Crystal record: TlAlAsBr (Fmmm)

TlAlAsBr was built from TlInAsBr (Fmmm; itself made from TlInTe2 by substitution) by replacing In by Al.

How was it computed?
PBEsol: plane-wave DFT (VASP), gave the structure
MACE-MPA-0: machine-learned potential, relaxed for itself

Computing times, on virtual CPUs of a shared server
Method | k-points | One run
PBEsol (VASP) | 7×7×7 | 3 min on 2 CPUs
MACE-MPA-0 | n/a | under 1 s on 1 CPU
One run is the wall time to compute the 8-atom cell from scratch, at fixed geometry with those k-points, plus any analysis of its bands, orbitals and charges, which differs between methods.

A machine-learned potential finds that this structure, once disturbed, distorts and gains at least 17 meV per atom. The density of states is a broadened average over interpolated bands, and can be 20% or more from the value at the Fermi level itself. The formation energy's elemental references include the Br2 molecule.

Where are the atoms?
The crystal is orthorhombic (Fmmm). Its primitive cell in fractional coordinates:
a, b, c = 8.069, 6.317, 6.806 Å; α, β, γ = 75.78°, 49.37°, 54.85°
As 0.6674 0.3326 0.6674
As 0.3326 0.6674 0.3326
Br 0.1598 0.1598 0.8402
Br 0.8402 0.8402 0.1598
Al 0.7111 0.2889 0.2889
Al 0.2889 0.7111 0.7111
Tl 0.75 0.75 0.75
Tl 0.25 0.25 0.25

What is known of its stability?
At 0 K, MACE-MPA-0 finds a vibration that is very soft or unstable.

What does the calculation predict?
Property | PBEsol | MACE-MPA-0
Formation energy (eV/atom) | −0.399 | −0.441
Volume per atom (Å³) | 26.32 | 30.10
Density of states at E_F (states/eV per atom) | 0.11 | n/a

It has no band gap in PBEsol, and the states at the Fermi level are mainly As p and Tl p.